Relaxed structures from a DFT study of interstitial Al in Sc2O3 (Ia-3)

They can include metastable forms and reference structures, such as a clean host or a free molecule. Learned potentials proposed many of the starting structures, and made any amorphous part.

A periodic cell (AlO48Sc32, charge +2, net moment 1 μB), relaxed in DD-RSH-CAM:
81
Lattice="0 0 -9.8336 0 9.8336 0 9.8336 0 0" pbc="T T T"
Sc 2.553 2.936 -9.812
Sc 7.316 6.957 -9.831
O 3.628 1.316 -8.939
O 6.316 3.631 -8.899
O 1.377 6.307 -8.864
O 8.371 8.462 -8.873
Al 1.013 1.013 -8.825
O 9.099 1.244 -8.62
O 1.219 9.098 -8.596
O 6.308 0.975 -8.462
O 0.9 3.625 -8.524
O 5.844 6.29 -8.531
O 3.954 8.469 -8.515
O 3.627 4.006 -8.447
O 8.544 5.856 -8.439
Sc 4.964 2.48 -7.735
Sc 9.799 7.352 -7.703
Sc 7.027 4.926 -7.36
Sc 2.104 4.962 -7.361
Sc 2.938 0.028 -7.286
Sc 7.745 9.826 -7.345
Sc 4.929 7.37 -7.015
Sc 0.027 2.554 -6.901
O 8.54 4.002 -6.272
O 3.622 5.871 -6.294
O 6.232 8.903 -6.306
O 1.316 0.901 -6.213
O 4.007 1.395 -6.212
O 5.873 3.546 -6.217
O 0.941 6.314 -6.208
O 8.905 8.465 -6.2
O 8.468 1.324 -5.884
O 6.301 6.221 -5.86
O 1.394 3.626 -5.833
O 3.568 8.54 -5.837
Sc 0.001 0.006 -4.88
Sc 4.938 0.004 -4.913
Sc 2.48 2.104 -4.875
Sc 7.371 2.824 -4.909
Sc 0.004 4.927 -4.902
Sc 4.923 4.922 -4.917
Sc 2.479 7.026 -4.913
Sc 7.373 7.719 -4.922
O 6.291 1.307 -3.996
O 3.547 3.622 -3.966
O 8.448 6.197 -3.987
O 1.401 8.542 -3.983
O 8.903 3.534 -3.607
O 3.98 6.301 -3.619
O 5.852 8.447 -3.644
O 3.633 0.94 -3.524
O 0.976 1.376 -3.532
O 6.222 3.981 -3.538
O 1.309 5.844 -3.549
O 8.54 8.874 -3.497
Sc 0.008 7.314 -2.883
Sc 4.929 2.479 -2.813
Sc 6.958 0.007 -2.526
Sc 2.824 4.929 -2.469
Sc 7.721 4.92 -2.466
Sc 2.136 9.798 -2.487
Sc 9.826 2.494 -2.095
Sc 4.92 7.372 -2.12
O 8.462 0.965 -1.47
O 1.324 3.954 -1.372
O 6.198 5.853 -1.391
O 0.967 8.369 -1.378
O 3.64 8.904 -1.375
O 5.858 1.398 -1.297
O 4.003 3.567 -1.3
O 8.877 6.344 -1.298
O 6.343 8.539 -0.964
O 8.466 3.64 -0.935
O 3.533 6.231 -0.936
O 1.242 1.218 -0.74
Sc 9.423 9.422 -0.417
Sc 4.96 0.001 0
Sc 7.353 2.135 -0.042
Sc 4.928 4.937 -0.002
Sc 0.007 4.959 -0.005
Sc 2.495 7.745 -0.013

A periodic cell (AlO48Sc32, charge +1), relaxed in DD-RSH-CAM:
81
Lattice="0 0 -9.8336 0 9.8336 0 9.8336 0 0" pbc="T T T"
Sc 4.91 4.924 -9.833
Sc 7.301 6.944 -9.831
Sc 2.503 2.9 -9.692
O 3.754 1.349 -8.969
Al 0.974 0.974 -8.864
O 6.325 3.639 -8.903
O 1.381 6.324 -8.871
O 8.346 8.454 -8.881
O 9.042 1.218 -8.686
O 1.145 9.04 -8.626
O 6.324 0.968 -8.458
O 0.872 3.753 -8.491
O 5.829 6.296 -8.531
O 3.933 8.496 -8.519
O 3.632 4.012 -8.414
O 8.531 5.869 -8.448
Sc 4.996 2.485 -7.733
Sc 9.8 7.367 -7.716
Sc 7.041 4.926 -7.354
Sc 2.106 4.994 -7.354
Sc 7.754 9.828 -7.357
Sc 2.901 0.147 -7.337
Sc 4.906 7.396 -7.018
Sc 0.146 2.504 -6.939
O 8.562 4 -6.283
O 3.632 5.889 -6.28
O 6.229 8.908 -6.313
O 4.013 1.425 -6.208
O 5.891 3.561 -6.208
O 0.936 6.325 -6.201
O 8.901 8.459 -6.196
O 1.347 0.871 -6.087
O 8.498 1.318 -5.905
O 6.301 6.232 -5.86
O 1.426 3.632 -5.826
O 3.558 8.562 -5.839
Sc 0.005 0.005 -4.866
Sc 4.925 0.007 -4.93
Sc 7.397 2.82 -4.934
Sc 0.008 4.909 -4.916
Sc 4.927 4.927 -4.913
Sc 2.487 7.04 -4.915
Sc 7.369 7.723 -4.922
Sc 2.486 2.106 -4.845
O 6.296 1.309 -4.01
O 8.448 6.188 -4.001
O 1.393 8.53 -3.972
O 3.562 3.63 -3.949
O 5.84 8.448 -3.65
O 8.909 3.526 -3.611
O 3.98 6.299 -3.607
O 3.639 0.936 -3.515
O 0.969 1.382 -3.516
O 6.232 3.979 -3.54
O 1.31 5.828 -3.545
O 8.536 8.866 -3.478
Sc 0.01 7.299 -2.896
Sc 4.927 2.484 -2.798
Sc 6.945 0.01 -2.538
Sc 7.723 4.916 -2.471
Sc 2.124 9.802 -2.473
Sc 2.821 4.904 -2.442
Sc 9.828 2.482 -2.084
Sc 4.918 7.369 -2.116
O 8.453 0.959 -1.491
O 6.189 5.838 -1.392
O 0.963 8.343 -1.389
O 3.643 8.9 -1.382
O 5.869 1.391 -1.306
O 4.001 3.555 -1.277
O 1.319 3.932 -1.343
O 8.867 6.36 -1.304
O 6.36 8.535 -0.973
O 8.46 3.643 -0.94
O 3.527 6.228 -0.931
O 1.212 1.145 -0.798
Sc 9.387 9.38 -0.46
Sc 4.971 0.003 -0.001
Sc 7.37 2.124 -0.036
Sc 0.006 4.971 -0.001
Sc 2.484 7.754 -0.012

A periodic cell (AlO48Sc32, net moment 1 μB), relaxed in DD-RSH-CAM:
81
Lattice="0 0 -9.8336 0 9.8336 0 9.8336 0 0" pbc="T T T"
Sc 4.959 0.005 -9.831
Sc 2.494 2.88 -9.682
O 3.749 1.355 -8.956
Al 0.93 0.928 -8.91
O 6.327 3.642 -8.902
O 1.387 6.313 -8.868
O 8.321 8.452 -8.828
O 9.01 1.263 -8.662
O 1.177 9.009 -8.577
O 6.313 0.971 -8.452
O 0.886 3.748 -8.485
O 8.539 5.867 -8.458
O 5.838 6.305 -8.539
O 3.937 8.501 -8.515
O 3.636 4.017 -8.412
Sc 4.995 2.486 -7.733
Sc 9.799 7.375 -7.717
Sc 7.047 4.936 -7.367
Sc 2.107 4.995 -7.352
Sc 7.753 9.83 -7.361
Sc 2.881 0.155 -7.347
Sc 0.157 2.494 -6.96
Sc 4.909 7.4 -7.022
O 8.564 4.006 -6.284
O 3.631 5.893 -6.278
O 6.226 8.911 -6.306
O 4.017 1.426 -6.204
O 5.893 3.562 -6.209
O 0.937 6.327 -6.197
O 8.909 8.463 -6.207
O 1.355 0.885 -6.092
O 8.502 1.325 -5.903
O 6.298 6.23 -5.867
O 1.428 3.636 -5.823
O 3.556 8.563 -5.833
Sc 0.006 0.008 -4.88
Sc 4.93 0.005 -4.916
Sc 7.401 2.817 -4.931
Sc 0.006 4.923 -4.91
Sc 4.928 4.928 -4.912
Sc 2.473 7.046 -4.903
Sc 7.374 7.731 -4.933
Sc 2.488 2.105 -4.846
O 6.305 1.301 -4.001
O 8.438 6.196 -3.995
O 1.383 8.539 -3.973
O 3.562 3.63 -3.947
O 8.913 3.531 -3.614
O 3.972 6.296 -3.609
O 5.845 8.438 -3.642
O 8.524 8.887 -3.572
O 3.642 0.938 -3.513
O 0.972 1.388 -3.527
O 6.23 3.971 -3.543
O 1.301 5.837 -3.535
Sc 9.805 7.339 -2.859
Sc 4.936 2.472 -2.793
Sc 7.731 4.904 -2.466
Sc 2.123 9.8 -2.464
Sc 6.981 9.805 -2.499
Sc 2.818 4.907 -2.438
Sc 9.831 2.477 -2.085
Sc 4.906 7.374 -2.109
O 8.452 1.012 -1.517
O 6.197 5.843 -1.403
O 1.013 8.321 -1.388
O 3.633 8.908 -1.376
O 5.866 1.383 -1.299
O 4.007 3.554 -1.275
O 1.326 3.935 -1.337
O 8.887 6.265 -1.316
O 6.268 8.523 -0.952
O 8.464 3.632 -0.931
O 3.534 6.225 -0.927
O 1.264 1.176 -0.83
Sc 9.348 9.346 -0.493
Sc 7.376 2.123 -0.039
Sc 4.924 4.929 0
Sc 0.008 4.958 0
Sc 7.34 6.979 -0.036
Sc 2.478 7.753 -0.01

A periodic cell (AlO48Sc32, charge -1), relaxed in DD-RSH-CAM:
81
Lattice="0 0 -9.8336 0 9.8336 0 9.8336 0 0" pbc="T T T"
Sc 2.463 7.729 -9.817
Sc 2.31 2.665 -9.652
O 3.689 1.28 -8.976
O 6.238 3.664 -8.915
O 1.357 6.236 -8.907
O 8.447 8.556 -8.929
O 8.633 1.677 -8.682
O 0.827 3.712 -8.564
O 4.096 8.405 -8.575
O 6.195 0.938 -8.477
O 8.502 5.87 -8.461
O 5.835 6.287 -8.541
O 3.555 3.94 -8.437
O 1.463 8.745 -8.265
Sc 4.948 2.471 -7.765
Sc 9.786 7.349 -7.704
Al 0.803 0.356 -7.477
Sc 7.8 0.059 -7.379
Sc 2.067 4.917 -7.377
Sc 6.963 4.951 -7.384
Sc 3.218 9.818 -7.38
Sc 9.599 2.661 -7.209
Sc 4.96 7.348 -6.989
O 8.457 4.095 -6.272
O 3.599 5.83 -6.296
O 6.238 8.891 -6.292
O 4.094 1.393 -6.21
O 5.835 3.559 -6.23
O 0.935 6.266 -6.2
O 8.832 8.301 -6.126
O 1.653 0.372 -5.947
O 1.293 3.514 -5.907
O 8.392 1.376 -5.811
O 6.266 6.196 -5.836
O 3.672 8.455 -5.801
Sc 2.442 2.039 -4.938
Sc 7.333 2.839 -4.91
Sc 4.862 4.893 -4.92
Sc 9.821 4.906 -4.9
Sc 2.454 7.025 -4.906
Sc 7.356 7.694 -4.902
Sc 4.967 9.812 -4.888
Sc 9.779 9.802 -4.885
O 6.285 1.299 -3.965
O 3.48 3.594 -3.993
O 8.441 6.2 -3.956
O 1.367 8.481 -3.88
O 0.904 1.39 -3.643
O 8.85 3.553 -3.639
O 3.95 6.271 -3.613
O 5.846 8.443 -3.604
O 3.604 0.924 -3.54
O 6.157 3.978 -3.528
O 1.275 5.826 -3.523
O 8.522 8.866 -3.496
Sc 4.858 2.455 -2.814
Sc 9.822 7.371 -2.784
Sc 7.674 4.94 -2.472
Sc 2.086 9.824 -2.455
Sc 7.01 9.831 -2.48
Sc 2.777 4.868 -2.434
Sc 9.815 2.502 -2.153
Sc 4.886 7.36 -2.113
O 8.504 0.997 -1.447
O 5.816 1.358 -1.355
O 1.258 3.961 -1.371
O 6.159 5.86 -1.379
O 3.606 8.87 -1.391
O 3.957 3.524 -1.298
O 8.833 6.338 -1.303
O 0.907 8.481 -1.217
O 1.335 1.297 -1.018
O 8.402 3.683 -1.004
O 6.315 8.527 -0.981
O 3.488 6.205 -0.941
Sc 9.722 0.117 -0.075
Sc 7.258 2.209 -0.104
Sc 9.816 4.98 -0.056
Sc 4.834 4.903 -0.011
Sc 7.348 7.031 0
Sc 4.98 9.826 -0.043

A periodic cell (AlO48Sc32, charge +2, net moment 1 μB), relaxed in DD-RSH-CAM:
81
Lattice="0 0 -9.8336 0 9.8336 0 9.8336 0 0" pbc="T T T"
O 3.528 1.273 -8.912
O 6.276 3.591 -8.92
O 1.402 6.216 -8.912
O 8.425 8.517 -8.897
O 5.848 6.279 -8.569
O 3.959 8.422 -8.553
O 6.199 0.903 -8.469
O 8.828 1.332 -8.519
O 0.981 3.56 -8.509
O 3.616 3.959 -8.485
O 8.537 5.841 -8.457
O 1.28 8.901 -8.526
Sc 4.893 2.422 -7.782
Sc 0.048 7.401 -7.717
Sc 2.149 4.991 -7.497
Sc 7.001 4.911 -7.418
Sc 2.769 9.743 -7.357
Sc 7.676 9.734 -7.444
Sc 9.807 2.45 -7.224
Sc 4.915 7.362 -7.05
O 1.308 0.991 -6.311
O 5.765 3.537 -6.252
O 8.469 3.913 -6.317
O 3.597 5.848 -6.338
O 0.918 6.149 -6.271
O 8.784 8.38 -6.259
O 6.208 8.881 -6.312
O 4.018 1.335 -6.238
O 6.278 6.194 -5.885
O 3.596 8.505 -5.85
O 8.676 1.395 -5.61
O 1.071 3.388 -5.518
Sc 0.181 9.477 -5.098
Sc 7.144 2.827 -4.978
Sc 9.728 5.061 -4.972
Sc 2.417 7.036 -4.989
Sc 2.653 2.048 -4.949
Sc 4.879 4.957 -4.932
Sc 7.333 7.692 -4.908
Sc 4.928 9.771 -4.924
Al 9.799 2.331 -4.645
O 6.279 1.275 -4.008
O 3.538 3.611 -4.022
O 8.373 6.15 -3.94
O 1.458 8.498 -3.875
O 0.919 1.385 -3.601
O 8.896 3.388 -3.627
O 6.207 3.956 -3.555
O 1.235 5.843 -3.577
O 3.943 6.287 -3.646
O 5.862 8.43 -3.629
O 8.573 8.811 -3.573
O 3.608 0.927 -3.538
Sc 4.909 2.436 -2.799
Sc 9.821 7.351 -2.774
Sc 2.776 4.916 -2.493
Sc 7.049 9.793 -2.488
Sc 7.675 4.907 -2.42
Sc 2.12 9.794 -2.422
Sc 4.9 7.352 -2.132
Sc 9.827 2.44 -1.891
O 8.521 0.917 -1.365
O 1.284 3.97 -1.352
O 6.2 5.833 -1.403
O 3.614 8.873 -1.396
O 5.851 1.354 -1.323
O 3.959 3.519 -1.331
O 8.869 6.276 -1.288
O 0.928 8.426 -1.29
O 3.519 6.194 -0.976
O 6.294 8.514 -0.967
O 1.365 1.275 -0.917
O 8.438 3.606 -0.921
Sc 7.308 2.069 -0.017
Sc 2.501 2.793 -0.019
Sc 4.902 4.907 -0.031
Sc 9.813 4.953 0
Sc 7.351 7.006 -0.004
Sc 2.472 7.72 -0.024
Sc 4.902 9.801 -0.017
Sc 9.813 9.768 -0.021

A periodic cell (AlO48Sc32, charge +2, net moment 1 μB), relaxed in HSE06:
81
Lattice="0 0 -9.8336 0 9.8336 0 9.8336 0 0" pbc="T T T"
O 3.543 1.309 -8.919
O 6.291 3.636 -8.929
O 1.385 6.222 -8.909
O 8.431 8.526 -8.837
O 0.909 3.55 -8.564
O 5.836 6.314 -8.566
O 4.004 8.463 -8.564
O 6.219 1.002 -8.494
O 9.124 1.171 -8.451
O 3.597 3.987 -8.476
O 8.514 5.809 -8.495
O 1.312 8.911 -8.451
Sc 4.896 2.525 -7.766
Sc 9.801 7.173 -7.784
Al 0.254 0.031 -7.5
Sc 3.023 0.004 -7.395
Sc 7.512 0.025 -7.383
Sc 2.12 4.927 -7.397
Sc 6.964 4.943 -7.411
Sc 9.771 2.697 -7.01
Sc 4.896 7.331 -7.04
O 1.287 0.94 -6.442
O 9.214 8.744 -6.427
O 8.5 4.076 -6.301
O 3.59 5.874 -6.316
O 6.229 8.855 -6.281
O 4 1.395 -6.226
O 5.827 3.554 -6.241
O 0.894 6.305 -6.216
O 8.428 1.361 -5.925
O 1.366 3.632 -5.877
O 6.275 6.219 -5.874
O 3.556 8.551 -5.86
Sc 4.915 0.018 -4.878
Sc 2.498 2.155 -4.931
Sc 7.331 2.835 -4.927
Sc 4.889 4.935 -4.926
Sc 9.821 4.952 -4.875
Sc 2.424 7.059 -4.913
Sc 7.267 7.694 -4.852
Sc 9.773 0.114 -4.762
O 6.302 1.293 -3.997
O 3.511 3.637 -4.006
O 8.411 6.233 -3.992
O 1.344 8.605 -3.997
O 0.978 1.471 -3.683
O 8.487 8.918 -3.667
O 3.634 0.962 -3.552
O 8.867 3.545 -3.646
O 6.18 3.988 -3.553
O 3.945 6.319 -3.639
O 5.844 8.427 -3.622
O 1.268 5.889 -3.537
Sc 4.916 2.483 -2.829
Sc 9.762 7.419 -2.801
Sc 2.142 0.016 -2.483
Sc 2.788 4.931 -2.481
Sc 7.701 4.917 -2.473
Sc 7.031 9.789 -2.43
Sc 0.008 2.5 -2.139
Sc 4.899 7.362 -2.114
O 8.494 1.05 -1.462
O 1.286 3.974 -1.411
O 6.196 5.869 -1.416
O 3.634 8.911 -1.417
O 5.854 1.416 -1.311
O 3.954 3.53 -1.317
O 8.899 6.247 -1.326
O 1.046 8.367 -1.341
O 1.348 1.259 -1.014
O 3.52 6.214 -0.959
O 8.436 3.629 -0.948
O 6.236 8.558 -0.928
Sc 9.651 9.644 -0.364
Sc 4.895 0.023 -0.067
Sc 7.318 2.15 -0.087
Sc 9.83 4.909 -0.067
Sc 7.394 7.061 -0.09
Sc 2.428 2.785 -0.04
Sc 4.904 4.927 -0.034
Sc 2.497 7.713 -0.043
